Relaxed structures: Hf4ZrN5

Hydrostatic pressure was applied to Hf4ZrN5. The atoms and the lattice relaxed at each pressure.

Hf4ZrN5 (R-3m), at 5 GPa, relaxed in PBEsol (VASP):
{"group": "R-3m", "cell": {"a": 3.162, "c": 38.902}, "sites": [["Hf", "6c", 0, 0, 0.1997], ["Hf", "6c", 0, 0, 0.4003], ["N", "3b", 0, 0, 0.5], ["N", "6c", 0, 0, 0.1003], ["N", "6c", 0, 0, 0.2984], ["Zr", "3a", 0, 0, 0]]}

Hf4ZrN5 (R-3m), at 10 GPa, relaxed in PBEsol (VASP):
{"group": "R-3m", "cell": {"a": 3.146, "c": 38.699}, "sites": [["Hf", "6c", 0, 0, 0.1997], ["Hf", "6c", 0, 0, 0.4003], ["N", "3b", 0, 0, 0.5], ["N", "6c", 0, 0, 0.1003], ["N", "6c", 0, 0, 0.2984], ["Zr", "3a", 0, 0, 0]]}

Hf4ZrN5 (R-3m), at 15 GPa, relaxed in PBEsol (VASP):
{"group": "R-3m", "cell": {"a": 3.13, "c": 38.51}, "sites": [["Hf", "6c", 0, 0, 0.1997], ["Hf", "6c", 0, 0, 0.4003], ["N", "3b", 0, 0, 0.5], ["N", "6c", 0, 0, 0.1003], ["N", "6c", 0, 0, 0.2985], ["Zr", "3a", 0, 0, 0]]}
